Cu2Sc3AlO8 (R-3m)

This crystal was modelled from Zn2Ga3AlO8 (R-3m; itself made from ZnGa2O4 by substitution) by replacing Ga by Sc, then replacing Zn by Cu.

How was it computed?
We optimised the atoms and lattice with plane-wave r2SCAN in VASP, keeping the symmetry. For comparison we relaxed it with PBEsol (VASP) and the machine-learned potential SevenNet-l3i5.

Computing times, on virtual CPUs of a shared Intel Xeon server
Method | k-points | One run
r2SCAN (VASP) | 7×7×7 | 5.3 min on 16 CPUs
PBEsol (VASP) | 7×7×7 | 3.7 min on 4 CPUs
LAK (VASP) | 7×7×7 | 11 min on 8 CPUs
SevenNet-l3i5 | n/a | 1.1 s on 1 CPU
One run is the wall time to compute the 14-atom cell from scratch, at fixed geometry with those k-points, plus any analysis of its bands, orbitals and charges, which differs between methods.

r2SCAN tends to overstate a metal's moments. r2SCAN often misses the gap of magnetic compounds like this one. The density of states is a broadened average over interpolated bands, and can be 20% or more from the value at the Fermi level itself. Bulk Cu2Sc3AlO8 was computed with parallel spins. At its relaxed geometry under PBEsol, one antiparallel start ends within 15 meV per magnetic atom, so the true order is left open.

Where are the atoms?
The crystal is trigonal, R-3m (No. 166, hexagonal axes), with a = 6.185 Å, c = 14.366 Å. Its sites are O 18h (0.1470, 0.2940, 0.0803), 6c (0, 0, 0.2444); Al 3a (0, 0, 0); Cu 6c (0, 0, 0.3748); Sc 9d (0, 1/2, 1/2).

What is known of its stability?
At 0 K, SevenNet-l3i5 finds it unstable, with imaginary vibration at the zone centre (down to 52i cm⁻¹).

What does the calculation predict?
Property | r2SCAN | PBEsol | SevenNet-l3i5
Formation energy (eV/atom) | −2.735 | −2.524 | −2.451
Spin moment per atom (μB) | 0.14 | 0.14 | n/a
Volume per atom (Å³) | 11.33 | 11.17 | 11.54
Bulk modulus (GPa) | n/a | n/a | 128
Density of states within 0.4 eV of E_F (states/eV per atom) | 0.24 | 0.57 | n/a

It has no band gap in r2SCAN, and the states at the Fermi level are mainly Cu d and O p. Local-orbital PBEsol in the program CP2K has no result, as it didn't converge within the allowed steps.